Relaxed structures from a DFT study of interstitial Mo in GeSe (Pnma)

They can include metastable forms and reference structures, such as a clean host or a free molecule. Learned potentials proposed many of the starting structures, and made any amorphous part.

A periodic cell (Ge24MoSe24, charge +5, net moment 1 μB), relaxed in r2SCAN+rVV10 with forces of up to 0.11 eV/Å left:
49
Lattice="0 -3.7969 -9.0978 0 -11.3908 0 -10.9665 0 -4.5489" pbc="T T T"
Se -9.43 -12.346 -11.595
Se -9.381 -8.466 -11.567
Se -9.369 -4.739 -11.462
Ge -6.908 -4.606 -10.92
Ge -6.964 -12.181 -10.761
Ge -6.875 -8.487 -10.77
Ge -1.472 -12.264 -9.411
Ge -1.596 -8.555 -9.414
Ge -1.445 -4.982 -9.365
Se -4.133 -8.624 -9.166
Se -7.237 -6.531 -9.182
Se -7.334 -2.74 -9.186
Se -7.576 -10.339 -9.113
Se -3.958 -12.405 -9.017
Se -3.959 -4.765 -8.982
Ge -9.682 -6.612 -8.488
Ge -9.676 -2.745 -8.462
Ge -9.868 -10.366 -8.192
Ge -4.789 -6.734 -7.578
Ge -4.213 -10.465 -7.36
Ge -4.205 -2.853 -7.263
Se -1.644 -10.437 -6.999
Se -9.393 -4.683 -6.903
Se -9.341 -12.322 -6.76
Se -9.417 -8.423 -6.748
Se -1.753 -6.641 -6.705
Se -1.571 -2.93 -6.732
Ge -6.776 -12.249 -6.228
Ge -6.891 -8.463 -6.196
Ge -6.828 -4.668 -6.226
Ge -0.421 -8.259 -5.536
Ge -0.384 -12.642 -5.428
Ge -1.282 -4.804 -5.034
Se -7.322 -6.549 -4.561
Se -7.159 -2.791 -4.561
Se -3.429 -12.218 -4.482
Se -7.185 -10.366 -4.542
Se -3.432 -8.684 -4.481
Mo -1.436 -10.429 -4.433
Se -3.726 -4.778 -4.433
Ge -9.667 -2.724 -4.157
Ge -9.706 -10.547 -4.122
Ge -9.863 -6.595 -4.139
Ge -4.096 -10.475 -2.911
Ge -4.008 -6.729 -2.811
Ge -3.997 -2.796 -2.833
Se -1.617 -2.899 -2.085
Se -1.644 -6.64 -2.043
Se -1.742 -10.525 -1.937

A periodic cell (Ge24MoSe24, charge +2), relaxed in r2SCAN+rVV10 with forces of up to 0.13 eV/Å left:
49
Lattice="0 -3.7969 -9.0978 0 -11.3908 0 -10.9665 0 -4.5489" pbc="T T T"
Ge -9.647 -10.326 -13.02
Ge -9.903 -14.131 -12.814
Ge -10.037 -6.581 -12.772
Se -9.451 -12.077 -11.156
Se -9.426 -4.659 -11.208
Se -9.564 -8.652 -11.078
Ge -6.855 -4.597 -10.839
Ge -6.878 -12.168 -10.722
Ge -6.924 -8.412 -10.724
Se -3.751 -12.61 -9.371
Se -3.751 -8.624 -9.238
Se -3.52 -4.878 -9.192
Se -7.07 -6.489 -9.084
Se -7.125 -2.712 -9.098
Se -6.949 -10.294 -8.983
Ge -9.531 -6.536 -8.553
Ge -9.591 -2.762 -8.545
Ge -9.248 -10.295 -8.187
Ge -4.123 -10.625 -7.669
Ge -4.171 -6.708 -7.599
Ge -4.15 -3.024 -7.614
Se -1.632 -10.804 -7.363
Se -9.292 -4.638 -6.86
Se -9.262 -12.289 -6.716
Se -9.194 -8.352 -6.715
Se -1.702 -6.688 -6.685
Se -1.663 -3.027 -6.746
Ge -6.861 -4.537 -6.054
Ge -6.763 -8.417 -6.007
Ge -6.883 -12.273 -5.831
Ge -1.666 -12.393 -5.431
Mo -0.176 -10.389 -5.174
Ge -1.647 -8.48 -5.056
Ge -1.389 -4.807 -4.91
Se -3.953 -12.486 -4.625
Se -3.877 -4.854 -4.465
Se -3.992 -8.647 -4.439
Se -7.154 -6.471 -4.413
Se -7.372 -10.269 -4.305
Se -7.441 -2.799 -4.281
Ge -3.986 -10.638 -2.846
Se -1.398 -10.572 -2.787
Ge -4.129 -2.932 -2.809
Ge -4.161 -6.702 -2.726
Se -1.59 -6.753 -2.372
Se -1.579 -2.93 -2.392
Ge -0.911 -1.006 -0.878
Ge -1.204 -8.69 -0.785
Ge -1.24 -4.803 -0.681

A periodic cell (Ge24MoSe24, charge -1, net moment 1 μB), relaxed in r2SCAN+rVV10:
49
Lattice="0 -3.7969 -9.0978 0 -11.3908 0 -10.9665 0 -4.5489" pbc="T T T"
Ge -9.752 -14.282 -13.104
Se -9.377 -8.592 -11.565
Se -9.452 -4.848 -11.453
Se -9.541 -12.33 -11.431
Ge -6.946 -4.663 -11.043
Ge -6.865 -8.557 -10.788
Ge -7.161 -12.265 -10.748
Ge -1.506 -4.592 -9.684
Ge -1.452 -12.343 -9.587
Ge -1.433 -8.45 -9.596
Se -3.977 -4.617 -9.289
Se -7.179 -6.674 -9.182
Se -7.289 -2.832 -9.216
Se -7.278 -10.44 -9.108
Se -3.92 -12.323 -8.971
Se -3.86 -8.528 -8.985
Ge -9.727 -2.894 -8.453
Ge -9.54 -6.817 -8.418
Ge -9.719 -10.405 -8.348
Ge -4.247 -2.936 -7.431
Ge -4.062 -10.403 -7.273
Ge -4.1 -6.721 -7.18
Se -1.491 -6.566 -6.956
Se -1.556 -10.564 -6.9
Se -9.311 -12.355 -6.772
Se -9.248 -4.798 -6.842
Se -1.752 -2.875 -6.765
Se -9.01 -8.64 -6.721
Ge -6.717 -4.749 -6.27
Ge -6.784 -12.215 -6.111
Ge -6.175 -8.288 -6.124
Ge -0.656 -8.546 -5.468
Ge -1.285 -4.768 -5.159
Ge -1.426 -12.364 -5.073
Se -3.508 -8.385 -5.086
Se -7.13 -2.851 -4.59
Se -3.885 -12.337 -4.486
Se -7.185 -6.572 -4.483
Se -3.789 -4.79 -4.5
Se -7.209 -10.582 -4.2
Ge -9.656 -2.84 -4.168
Ge -9.758 -6.757 -4.136
Mo -5.681 -8.588 -3.629
Ge -3.946 -6.873 -3.114
Ge -4.148 -2.865 -2.85
Ge -4.275 -10.454 -2.601
Se -1.794 -10.294 -2.346
Se -1.685 -2.806 -2.212
Se -1.705 -6.634 -2.142

A periodic cell (Ge24MoSe24, charge -2), relaxed in r2SCAN+rVV10:
49
Lattice="0 -3.7969 -9.0978 0 -11.3908 0 -10.9665 0 -4.5489" pbc="T T T"
Se -9.491 -8.437 -11.657
Se -9.395 -12.269 -11.572
Se -9.352 -4.545 -11.539
Ge -6.987 -12.078 -10.876
Ge -7.08 -8.329 -10.807
Ge -6.95 -4.715 -10.836
Ge -1.387 -12.453 -9.531
Ge -1.509 -4.931 -9.382
Se -3.96 -12.435 -9.254
Se -7.608 -10.284 -9.185
Se -4.001 -8.731 -9.202
Se -7.634 -6.512 -9.214
Se -4.064 -5.018 -9.166
Se -7.134 -2.652 -9.217
Ge -1.453 -8.664 -8.775
Ge -10.566 -6.386 -8.454
Ge -9.978 -10.413 -8.248
Ge -9.297 -2.576 -8.136
Ge -4.169 -10.618 -7.501
Ge -4.161 -3 -7.524
Ge -4.283 -6.907 -7.427
Se -1.709 -2.956 -7.289
Se -1.676 -10.758 -7.112
Se -1.771 -6.907 -6.953
Se -9.455 -8.442 -6.842
Se -8.89 -12.121 -6.629
Se -9.104 -4.463 -6.648
Ge -6.915 -8.395 -6.444
Ge -6.66 -4.521 -6.106
Ge -6.271 -12.141 -5.995
Ge -1.087 -4.274 -5.231
Ge -0.53 -8.431 -5.128
Se -3.516 -4.798 -4.661
Se -7.139 -6.572 -4.636
Se -3.661 -12.272 -4.473
Mo -1.311 -10.715 -4.538
Se -6.92 -10.162 -4.531
Se -3.385 -8.904 -4.546
Ge -0.642 -1.879 -4.417
Se -6.943 -2.707 -4.299
Ge -9.524 -2.618 -4.304
Ge -9.482 -10.322 -4.201
Ge -9.656 -6.603 -4.195
Ge -3.809 -6.83 -3.059
Ge -3.926 -2.922 -2.901
Ge -4.369 -10.507 -2.762
Se -1.543 -6.709 -2.157
Se -1.524 -2.921 -2.202
Se -1.899 -10.624 -2.058

A periodic cell (Ge24MoSe24, charge -4), relaxed in r2SCAN+rVV10 with forces of up to 0.15 eV/Å left:
49
Lattice="0 -3.7969 -9.0978 0 -11.3908 0 -10.9665 0 -4.5489" pbc="T T T"
Se -9.959 -4.567 -12.309
Se -9.809 -12.254 -12.128
Se -10.129 -8.511 -11.973
Ge -7.725 -4.712 -11.259
Ge -7.48 -12.195 -11.192
Ge -7.778 -8.512 -11.021
Ge -10.903 -12.154 -9.747
Se -7.566 -2.768 -9.567
Se -8.223 -6.516 -9.496
Se -8.015 -10.427 -9.407
Se -4.462 -8.574 -9.38
Se -4.482 -4.844 -9.358
Se -4.408 -12.368 -9.324
Ge -1.803 -4.9 -9.032
Ge -1.658 -8.647 -8.922
Ge -1.791 -12.407 -8.776
Ge -10.596 -6.229 -8.627
Ge -9.731 -2.629 -8.427
Ge -10.292 -10.175 -7.92
Ge -4.818 -10.453 -7.605
Ge -4.855 -6.688 -7.633
Ge -4.744 -2.973 -7.566
Se -2.417 -10.523 -6.957
Se -2.427 -6.811 -6.913
Se -8.453 -12.454 -6.765
Se -8.189 -8.357 -6.81
Se -2.317 -2.918 -6.83
Se -8.208 -4.667 -6.744
Ge -5.937 -8.514 -5.776
Ge -5.955 -4.709 -5.807
Ge -5.765 -12.323 -5.642
Ge -1.379 -4.94 -5.609
Ge -0.433 -8.408 -5.278
Ge -9.286 -10.37 -5.242
Ge -8.919 -6.643 -5.075
Ge -9.114 -2.801 -4.979
Mo -1.557 -10.514 -4.498
Se -3.48 -12.357 -4.22
Se -6.715 -10.423 -4.199
Se -3.438 -8.647 -4.079
Se -6.45 -6.579 -4.094
Se -3.311 -4.927 -4.061
Se -6.557 -2.828 -4.097
Ge -4.074 -10.522 -2.501
Ge -3.602 -2.951 -2.45
Ge -3.471 -6.827 -2.305
Se -1.609 -10.566 -1.799
Se -1.213 -2.93 -1.661
Se -1.064 -6.859 -1.569

A periodic cell (Ge24MoSe24, charge +4, net moment 2 μB), relaxed in HSE06:
49
Lattice="0 -3.7969 -9.0978 0 -11.3908 0 -10.9665 0 -4.5489" pbc="T T T"
Ge -9.755 -10.384 -13.142
Ge -9.768 -14.331 -13.044
Se -9.348 -12.304 -11.453
Se -9.266 -8.528 -11.413
Se -9.282 -4.753 -11.374
Ge -6.763 -12.243 -10.659
Ge -6.839 -4.696 -10.698
Ge -6.482 -8.454 -10.574
Ge -1.432 -8.574 -9.651
Ge -1.457 -12.255 -9.549
Ge -1.313 -4.907 -9.541
Se -3.956 -12.537 -9.226
Se -3.964 -8.563 -9.138
Se -7.251 -2.767 -9.064
Se -7.116 -10.361 -9.009
Se -7.158 -6.567 -8.997
Se -3.829 -4.807 -8.997
Ge -9.638 -6.638 -8.529
Ge -9.667 -2.775 -8.468
Ge -10.093 -10.393 -8.081
Ge -4.794 -10.588 -7.742
Ge -4.136 -2.883 -7.351
Ge -4.136 -6.744 -7.325
Se -1.497 -10.496 -6.975
Se -1.528 -6.601 -6.865
Se -9.369 -4.693 -6.92
Se -1.537 -2.941 -6.8
Se -9.368 -12.378 -6.718
Se -9.399 -8.388 -6.723
Ge -6.847 -12.355 -6.259
Ge -6.892 -8.393 -6.311
Ge -6.818 -4.684 -6.254
Ge -0.468 -8.397 -5.601
Ge -0.46 -12.597 -5.453
Ge -1.249 -4.783 -5.061
Se -7.278 -10.368 -4.679
Mo -2.012 -10.458 -4.588
Se -7.242 -6.567 -4.577
Se -7.137 -2.81 -4.554
Se -3.845 -8.739 -4.494
Se -3.712 -4.783 -4.518
Se -3.886 -12.168 -4.436
Ge -9.631 -2.796 -4.025
Ge -5.16 -10.428 -3.142
Ge -4.069 -6.69 -2.857
Ge -4.084 -2.845 -2.847
Se -1.658 -6.686 -2.226
Se -1.624 -2.866 -2.228
Se -1.387 -10.502 -2.139

A periodic cell (Ge24MoSe24, charge +3, net moment 3 μB), relaxed in HSE06:
49
Lattice="0 -3.7969 -9.0978 0 -11.3908 0 -10.9665 0 -4.5489" pbc="T T T"
Ge -9.917 -10.388 -13.15
Se -9.407 -12.335 -11.506
Se -9.364 -8.497 -11.503
Se -9.33 -4.732 -11.436
Ge -6.876 -4.703 -10.833
Ge -6.874 -12.204 -10.738
Ge -6.83 -8.482 -10.705
Ge -1.481 -8.539 -9.614
Ge -1.437 -12.288 -9.525
Ge -1.44 -4.895 -9.501
Se -7.242 -2.764 -9.152
Se -7.369 -10.356 -9.067
Se -3.957 -8.557 -9.129
Se -7.259 -6.577 -9.111
Se -3.897 -12.373 -8.995
Se -3.917 -4.797 -8.895
Ge -9.718 -6.622 -8.601
Ge -9.575 -2.75 -8.454
Ge -9.784 -10.399 -8.35
Ge -4.142 -10.403 -7.377
Ge -4.215 -6.767 -7.299
Ge -4.118 -2.83 -7.246
Se -1.579 -10.404 -7.027
Se -9.414 -4.678 -6.957
Se -1.627 -6.599 -6.892
Se -9.351 -12.31 -6.782
Se -9.461 -8.454 -6.837
Se -1.522 -2.989 -6.78
Ge -6.965 -8.429 -6.259
Ge -6.818 -12.246 -6.212
Ge -6.878 -4.676 -6.232
Ge -0.587 -8.388 -5.592
Ge -0.352 -12.802 -5.357
Ge -1.329 -4.849 -5.062
Se -7.257 -10.34 -4.57
Se -7.392 -6.553 -4.595
Se -7.184 -2.783 -4.56
Se -3.655 -12.214 -4.521
Mo -1.578 -10.655 -4.487
Se -3.536 -8.781 -4.499
Se -3.779 -4.831 -4.544
Ge -9.731 -10.52 -4.073
Ge -9.678 -2.748 -4.097
Ge -4.407 -10.483 -2.87
Ge -4.038 -6.801 -2.898
Ge -4.09 -2.834 -2.936
Se -1.666 -6.671 -2.165
Se -1.684 -2.854 -2.22
Se -1.893 -10.52 -1.97

A periodic cell (Ge24MoSe24, charge +2, net moment 2 μB), relaxed in HSE06:
49
Lattice="0 -3.7969 -9.0978 0 -11.3908 0 -10.9665 0 -4.5489" pbc="T T T"
Ge -9.818 -14.277 -13.055
Ge -9.853 -10.517 -13.084
Se -9.369 -8.538 -11.516
Se -9.424 -4.805 -11.434
Se -9.571 -12.347 -11.344
Ge -6.935 -4.643 -11.035
Ge -6.836 -8.477 -10.813
Ge -7.207 -12.263 -10.732
Ge -1.413 -8.544 -9.567
Ge -1.419 -4.775 -9.552
Ge -1.456 -12.391 -9.534
Se -7.137 -6.585 -9.212
Se -7.189 -2.797 -9.209
Se -7.183 -10.411 -9.142
Se -3.879 -12.396 -8.969
Se -3.848 -8.594 -9.003
Se -3.855 -4.801 -9.028
Ge -9.515 -6.723 -8.473
Ge -9.636 -2.854 -8.466
Ge -9.594 -10.4 -8.385
Ge -4.075 -10.494 -7.302
Ge -4.047 -6.715 -7.31
Ge -4.167 -2.933 -7.339
Se -1.544 -10.528 -6.867
Se -1.509 -6.581 -6.898
Se -9.242 -12.327 -6.79
Se -9.218 -4.773 -6.848
Se -9.053 -8.559 -6.749
Se -1.687 -2.875 -6.71
Ge -6.548 -8.034 -6.256
Ge -6.735 -4.714 -6.261
Ge -6.763 -12.246 -6.125
Ge -0.628 -8.506 -5.456
Ge -1.267 -12.345 -5.083
Ge -1.231 -4.778 -5.093
Se -3.432 -8.55 -4.825
Se -7.138 -2.836 -4.558
Se -3.785 -12.401 -4.53
Se -3.744 -4.792 -4.501
Se -7.238 -6.529 -4.381
Se -7.278 -10.531 -4.296
Ge -9.652 -2.809 -4.136
Mo -5.787 -8.572 -3.748
Ge -3.986 -10.392 -3.131
Ge -3.967 -6.775 -3.064
Ge -4.127 -2.901 -2.782
Se -1.758 -10.464 -2.189
Se -1.671 -2.872 -2.153
Se -1.735 -6.697 -2.124

A periodic cell (Ge24MoSe24, charge +1, net moment 1 μB), relaxed in HSE06:
49
Lattice="0 -3.7969 -9.0978 0 -11.3908 0 -10.9665 0 -4.5489" pbc="T T T"
Ge -9.823 -14.276 -13.073
Ge -9.847 -10.514 -13.141
Se -9.371 -8.558 -11.529
Se -9.567 -12.332 -11.383
Se -9.44 -4.813 -11.427
Ge -6.941 -4.621 -11.091
Ge -7.197 -12.27 -10.763
Ge -6.849 -8.482 -10.79
Ge -1.508 -12.374 -9.565
Ge -1.47 -8.548 -9.604
Ge -1.487 -4.754 -9.558
Se -7.221 -10.425 -9.152
Se -7.168 -6.592 -9.215
Se -7.223 -2.812 -9.233
Se -3.93 -12.394 -8.978
Se -3.881 -8.589 -8.966
Se -3.9 -4.803 -8.994
Ge -9.653 -2.872 -8.486
Ge -9.619 -10.392 -8.38
Ge -9.507 -6.771 -8.446
Ge -4.088 -10.51 -7.286
Ge -4.187 -2.924 -7.322
Ge -4.033 -6.746 -7.236
Se -1.544 -10.532 -6.914
Se -1.478 -6.569 -6.93
Se -9.235 -4.785 -6.86
Se -9.304 -12.336 -6.803
Se -9.021 -8.601 -6.715
Se -1.687 -2.867 -6.74
Ge -6.476 -8.054 -6.185
Ge -6.752 -4.733 -6.242
Ge -6.829 -12.221 -6.124
Ge -0.635 -8.513 -5.474
Ge -1.279 -12.331 -5.114
Ge -1.238 -4.763 -5.116
Se -3.431 -8.545 -4.93
Se -7.164 -2.828 -4.57
Se -3.799 -12.378 -4.544
Se -3.762 -4.774 -4.546
Se -7.263 -6.511 -4.395
Se -7.293 -10.571 -4.237
Ge -9.67 -2.816 -4.13
Mo -5.807 -8.552 -3.745
Ge -4.02 -10.329 -3.172
Ge -4.037 -6.807 -3.18
Ge -4.172 -2.886 -2.815
Se -1.801 -10.446 -2.226
Se -1.813 -6.695 -2.163
Se -1.726 -2.849 -2.166

A periodic cell (Ge24MoSe24, net moment 2 μB), relaxed in HSE06:
49
Lattice="0 -3.7969 -9.0978 0 -11.3908 0 -10.9665 0 -4.5489" pbc="T T T"
Ge -9.807 -14.285 -13.078
Se -9.388 -8.568 -11.534
Se -9.553 -12.323 -11.412
Se -9.457 -4.829 -11.441
Ge -6.927 -4.63 -11.064
Ge -7.187 -12.287 -10.77
Ge -6.872 -8.489 -10.809
Ge -1.49 -4.609 -9.687
Ge -1.468 -12.38 -9.633
Ge -1.451 -8.479 -9.593
Se -7.238 -10.435 -9.172
Se -7.154 -6.619 -9.197
Se -3.9 -4.724 -9.159
Se -7.246 -2.815 -9.232
Se -3.899 -12.351 -9.01
Se -3.854 -8.54 -8.936
Ge -9.638 -10.406 -8.371
Ge -9.498 -6.781 -8.437
Ge -9.679 -2.881 -8.449
Ge -4.2 -2.939 -7.43
Ge -4.063 -10.472 -7.299
Ge -4.039 -6.737 -7.13
Se -1.555 -10.549 -6.889
Se -1.476 -6.57 -6.936
Se -9.278 -12.344 -6.781
Se -9.19 -4.791 -6.848
Se -8.996 -8.623 -6.713
Se -1.726 -2.852 -6.74
Ge -6.396 -8.172 -6.2
Ge -6.687 -4.734 -6.211
Ge -6.776 -12.253 -6.107
Ge -0.742 -8.542 -5.439
Ge -1.405 -12.334 -5.058
Se -3.535 -8.412 -5.085
Ge -1.243 -4.755 -5.146
Se -7.166 -2.839 -4.554
Se -3.888 -12.356 -4.476
Se -3.76 -4.771 -4.523
Se -7.187 -6.566 -4.432
Se -7.258 -10.601 -4.228
Ge -9.774 -6.718 -4.084
Ge -9.691 -2.835 -4.144
Mo -5.713 -8.615 -3.731
Ge -3.954 -6.838 -3.187
Ge -4.145 -2.875 -2.817
Ge -4.317 -10.559 -2.669
Se -1.849 -10.33 -2.352
Se -1.744 -6.647 -2.17
Se -1.688 -2.814 -2.194

A periodic cell (Ge24MoSe24, charge -2), relaxed in HSE06:
49
Lattice="0 -3.7969 -9.0978 0 -11.3908 0 -10.9665 0 -4.5489" pbc="T T T"
Ge -9.791 -10.494 -13.123
Ge -9.772 -6.601 -13.143
Ge -9.858 -14.307 -12.946
Se -9.366 -8.548 -11.519
Se -9.387 -12.285 -11.384
Se -9.474 -4.821 -11.326
Ge -6.798 -4.687 -11.065
Ge -6.934 -12.292 -10.867
Ge -6.688 -8.396 -10.775
Ge -1.573 -12.341 -9.736
Ge -1.515 -4.637 -9.71
Ge -1.538 -8.594 -9.644
Se -7.072 -10.419 -9.25
Se -7.118 -2.811 -9.298
Se -7.054 -6.563 -8.978
Se -3.872 -4.793 -9.019
Se -3.924 -12.39 -8.919
Se -3.898 -8.533 -8.832
Ge -9.591 -2.871 -8.565
Ge -9.535 -10.407 -8.505
Ge -9.429 -6.774 -8.433
Ge -4.125 -2.977 -7.317
Ge -4.034 -10.478 -7.172
Ge -4.007 -6.745 -6.993
Se -9.266 -12.321 -6.896
Se -1.48 -10.541 -6.919
Se -1.429 -6.619 -6.91
Se -9.259 -4.723 -6.868
Se -1.602 -2.897 -6.785
Se -9.033 -8.682 -6.744
Ge -6.452 -8.201 -6.291
Ge -6.75 -4.684 -6.271
Ge -6.816 -12.215 -6.093
Ge -0.764 -8.579 -5.393
Ge -1.299 -12.365 -5.127
Ge -1.231 -4.811 -5.121
Se -3.491 -8.392 -5.006
Se -3.78 -12.397 -4.689
Se -3.774 -4.803 -4.6
Se -7.222 -2.793 -4.577
Se -7.168 -6.543 -4.537
Se -7.28 -10.602 -4.153
Mo -5.596 -8.655 -3.901
Ge -4.137 -2.859 -3.025
Ge -4.473 -10.698 -2.793
Ge -4.645 -6.434 -2.79
Se -1.996 -10.395 -2.342
Se -2.104 -6.634 -2.198
Se -1.745 -2.858 -2.208

A periodic cell (Ge24MoSe24, charge -3, net moment 1 μB), relaxed in HSE06:
49
Lattice="0 -3.7969 -9.0978 0 -11.3908 0 -10.9665 0 -4.5489" pbc="T T T"
Ge -9.94 -14.209 -12.886
Ge -9.656 -10.444 -12.948
Se -9.454 -8.442 -11.441
Se -9.522 -4.762 -11.318
Se -9.563 -12.284 -11.179
Ge -6.993 -4.629 -11.088
Ge -5.943 -8.662 -10.817
Ge -7.161 -12.367 -10.737
Ge -1.428 -8.575 -9.689
Ge -1.441 -12.321 -9.641
Se -6.956 -10.483 -9.212
Se -3.762 -4.794 -9.222
Se -7.22 -2.849 -9.165
Se -3.89 -12.575 -9.122
Se -7.163 -6.428 -9.138
Se -3.905 -8.503 -9.013
Ge -9.413 -10.32 -8.519
Ge -9.522 -6.653 -8.464
Ge -9.667 -2.943 -8.426
Ge -4.181 -3.104 -7.423
Ge -3.976 -6.744 -7.217
Ge -4.781 -10.101 -7.106
Se -1.589 -10.623 -6.989
Se -1.492 -6.63 -6.953
Se -9.331 -12.238 -6.896
Se -8.944 -8.528 -6.786
Ge -6.499 -5.616 -6.792
Se -9.253 -4.782 -6.771
Se -1.702 -2.937 -6.748
Ge -6.429 -8.213 -6.327
Ge -6.884 -12.223 -5.985
Ge -0.691 -8.696 -5.589
Se -3.75 -8.636 -5.298
Ge -1.515 -12.304 -5.118
Ge -1.31 -4.844 -5.094
Se -3.799 -4.884 -4.613
Se -3.944 -12.392 -4.549
Se -7.184 -2.759 -4.482
Se -7.425 -10.464 -4.199
Ge -9.636 -2.8 -4.098
Se -7.117 -6.421 -3.973
Mo -5.748 -8.587 -3.776
Ge -4.078 -2.889 -3.004
Ge -4.397 -6.614 -2.82
Se -1.783 -10.343 -2.434
Ge -4.18 -9.824 -2.259
Se -1.621 -2.904 -2.294
Se -1.934 -6.673 -2.214
Ge -1.373 -0.856 -0.724

A periodic cell (Ge24MoSe24, charge -4), relaxed in HSE06:
49
Lattice="0 -3.7969 -9.0978 0 -11.3908 0 -10.9665 0 -4.5489" pbc="T T T"
Ge -9.66 -10.433 -12.951
Ge -9.893 -14.219 -12.909
Se -9.441 -8.43 -11.439
Se -9.501 -4.754 -11.308
Se -9.543 -12.29 -11.214
Ge -6.976 -4.607 -11.053
Ge -6.037 -8.682 -10.885
Ge -7.129 -12.362 -10.766
Ge -1.472 -8.581 -9.671
Ge -1.48 -12.329 -9.617
Se -6.991 -10.465 -9.238
Se -3.755 -4.811 -9.172
Se -7.25 -2.831 -9.157
Se -3.931 -12.611 -9.136
Se -7.176 -6.422 -9.115
Se -3.929 -8.465 -9.005
Ge -9.442 -10.305 -8.505
Ge -9.525 -6.636 -8.441
Ge -9.717 -2.927 -8.426
Ge -4.184 -3.109 -7.391
Ge -3.95 -6.749 -7.164
Ge -4.719 -10.126 -7.114
Se -1.549 -10.611 -7.022
Se -9.345 -12.228 -6.891
Se -1.45 -6.613 -6.95
Se -8.938 -8.527 -6.779
Se -9.319 -4.741 -6.77
Se -1.682 -2.917 -6.773
Ge -6.441 -5.683 -6.745
Ge -6.375 -8.285 -6.301
Ge -6.895 -12.199 -5.999
Ge -0.693 -8.672 -5.589
Se -3.757 -8.658 -5.308
Ge -1.481 -12.298 -5.145
Ge -1.281 -4.808 -5.105
Se -3.907 -12.392 -4.582
Se -3.756 -4.891 -4.603
Se -7.169 -2.752 -4.494
Se -7.395 -10.478 -4.204
Ge -9.614 -2.781 -4.099
Se -7.102 -6.409 -4.023
Mo -5.759 -8.595 -3.763
Ge -4.077 -2.892 -3.031
Ge -4.48 -6.657 -2.798
Se -1.768 -10.337 -2.43
Ge -4.213 -9.895 -2.286
Se -1.634 -2.894 -2.283
Se -1.984 -6.681 -2.176
Ge -1.38 -0.835 -0.728

A periodic cell (Ge24MoSe24, charge +6), relaxed in HSE06:
49
Lattice="0 -3.7969 -9.0978 0 -11.3908 0 -10.9665 0 -4.5489" pbc="T T T"
Se -9.443 -12.362 -11.583
Se -9.403 -8.458 -11.587
Se -9.381 -4.747 -11.456
Ge -6.932 -4.603 -10.925
Ge -6.979 -12.173 -10.79
Ge -6.911 -8.477 -10.812
Ge -1.536 -12.26 -9.343
Ge -1.744 -8.586 -9.31
Ge -1.415 -4.99 -9.297
Se -4.242 -8.64 -9.184
Se -7.256 -6.535 -9.197
Se -7.348 -2.727 -9.196
Se -7.595 -10.333 -9.148
Se -4.011 -12.423 -9.004
Se -3.936 -4.747 -9.011
Ge -9.638 -6.623 -8.485
Ge -9.646 -2.715 -8.44
Ge -9.857 -10.371 -8.236
Ge -4.772 -6.701 -7.586
Ge -4.299 -10.472 -7.366
Ge -4.198 -2.88 -7.244
Se -1.686 -10.456 -7.019
Se -9.425 -4.681 -6.935
Se -9.341 -12.295 -6.761
Se -9.434 -8.435 -6.767
Se -1.727 -6.627 -6.726
Se -1.56 -2.915 -6.708
Ge -6.792 -12.242 -6.221
Ge -6.92 -8.472 -6.2
Ge -6.868 -4.67 -6.231
Ge -0.345 -8.16 -5.489
Ge -0.355 -12.674 -5.382
Ge -1.262 -4.789 -5.028
Se -7.353 -6.553 -4.568
Se -7.195 -2.79 -4.574
Se -3.34 -12.232 -4.527
Se -7.202 -10.364 -4.542
Mo -1.401 -10.396 -4.509
Se -3.363 -8.692 -4.537
Se -3.682 -4.777 -4.391
Ge -9.683 -2.717 -4.151
Ge -9.714 -10.555 -4.111
Ge -9.852 -6.62 -4.134
Ge -3.973 -10.483 -2.981
Ge -3.969 -6.747 -2.81
Ge -3.957 -2.788 -2.799
Se -1.626 -10.556 -2.08
Se -1.594 -2.937 -1.956
Se -1.637 -6.626 -1.944

A periodic cell (Ge24MoSe24, charge +5, net moment 1 μB), relaxed in HSE06:
49
Lattice="0 -3.7969 -9.0978 0 -11.3908 0 -10.9665 0 -4.5489" pbc="T T T"
Se -9.439 -12.346 -11.569
Se -9.411 -8.479 -11.589
Se -9.364 -4.736 -11.462
Ge -6.932 -4.664 -10.846
Ge -6.989 -12.168 -10.746
Ge -6.907 -8.45 -10.689
Ge -1.453 -12.262 -9.47
Ge -1.53 -8.548 -9.513
Ge -1.431 -4.911 -9.443
Se -7.319 -2.731 -9.161
Se -7.618 -10.343 -9.091
Se -4.029 -8.567 -9.1
Se -7.331 -6.538 -9.122
Se -3.906 -12.386 -8.993
Se -3.89 -4.812 -8.851
Ge -9.757 -6.614 -8.57
Ge -9.629 -2.718 -8.434
Ge -9.891 -10.361 -8.169
Ge -4.196 -10.436 -7.357
Ge -4.256 -6.784 -7.262
Ge -4.147 -2.832 -7.221
Se -1.629 -10.427 -6.993
Se -9.44 -4.669 -6.95
Se -9.46 -8.415 -6.764
Se -1.639 -6.591 -6.792
Se -9.375 -12.308 -6.736
Se -1.54 -2.942 -6.711
Ge -6.82 -12.233 -6.213
Ge -6.935 -8.435 -6.23
Ge -6.885 -4.663 -6.25
Ge -0.505 -8.404 -5.675
Ge -0.337 -12.71 -5.368
Ge -1.276 -4.798 -4.996
Se -3.41 -12.23 -4.553
Se -7.392 -6.541 -4.59
Se -7.192 -2.786 -4.559
Se -7.222 -10.344 -4.548
Se -3.398 -8.694 -4.495
Se -3.723 -4.79 -4.471
Mo -1.434 -10.494 -4.416
Ge -9.683 -2.716 -4.158
Ge -9.723 -10.536 -4.102
Ge -9.901 -6.611 -4.136
Ge -4.207 -10.497 -3.028
Ge -4.035 -2.793 -2.878
Ge -4.027 -6.745 -2.84
Se -1.661 -6.648 -2.097
Se -1.656 -2.862 -2.131
Se -1.871 -10.501 -1.944
